Crystal record: Al2Ge2O7 (C2/m)

This crystal was modelled from Sc2Ge2O7 (C2/m) by replacing Sc by Al.

How was it computed?
We optimised the atoms and lattice with plane-wave HSE06 in our DFT code, keeping the symmetry. For comparison we relaxed it with r2SCAN (our DFT code) and the machine-learned potential SevenNet-0.

Computing times, on virtual CPUs of a shared AMD EPYC server
Method | k-points | One run
HSE06 (our DFT code) | 5×5×5 | 78 s on 2 CPUs
HSE06 (VASP) | 3×3×3 | not given
r2SCAN (our DFT code) | 5×5×5 | 26 s on 1 CPU
r2SCAN (our DFT code, second run) | 5×5×5 | 82 s on 1 CPU
SCAN0 (VASP) | 3×3×3 | not given
HSE06+BSE (VASP) | 5×5×5 | not given
SevenNet-0 | n/a | under 1 s on 1 CPU
One run is the wall time to compute the 11-atom cell from scratch, at fixed geometry with those k-points, plus any analysis of its bands, orbitals and charges, which differs between methods. Semilocal runs correct the energies, forces and stresses of HSE06 (VASP) for a coarse k-mesh, and a single run's time leaves them out. The time of a method with +BSE in its name includes its semilocal bands and screening, but not the run whose gap it borrows.

A machine-learned potential finds that this structure, once disturbed, distorts and gains at least 38 meV per atom.

Where are the atoms?
The crystal is monoclinic (C2/m). Its primitive cell in extended XYZ format, in Å:
11
Lattice="2.9737 -4.1526 -0.0165 2.9737 4.1526 -0.0165 -0.9771 0 4.7549" pbc="T T T"
O -0.489 0 2.377
O 1.837 0 3.506
O 3.133 0 1.216
O 1.198 1.487 0.917
O 3.772 -1.487 3.805
O 3.772 1.487 3.805
O 1.198 -1.487 0.917
Al 2.974 -1.566 -0.017
Al 2.974 1.566 -0.017
Ge 1.11 0 1.841
Ge 3.86 0 2.881

What does the calculation predict?
Property | HSE06 | r2SCAN | SevenNet-0
Band gap (eV) | 5.74 | 4.58 | n/a
Formation energy (eV/atom) | −2.258 | −2.383 | −2.221
Volume per atom (Å³) | 10.66 | 10.68 | 11.04
Bulk modulus (GPa) | n/a | n/a | 167
Harmonic-mean electron mass (m_e) | n/a | 0.361 | n/a

In HSE06 the gap is nearly direct; the conduction edge is mainly O s, Ge s and Al s. The force field rigid-ion Morse has no result, as it relaxes the crystal to another structure. Excitons were added by the Bethe-Salpeter equation (HSE06+BSE, in VASP), on r2SCAN bands moved rigidly to the gap of HSE06. The equation's k-mesh and limited bands can put its refractive index 5% off, or 10% near the absorption edge. HSE06's gap is often 1 to 3 eV too narrow in a wide-gap crystal, and about 1 eV in a thin film, which puts the excitons too low by as much, and an index up to 15% too high. In HSE06+BSE, the mean refractive index at 589 nm is 1.83.

What has been measured?
A sample of this composition has been made, with a cell that fits C2/c (Agafonov et al., 1986).

What is known of its stability?
At 0 K, PBEsol in our DFT code finds it unstable, with imaginary vibration at the zone centre (down to 96i cm⁻¹).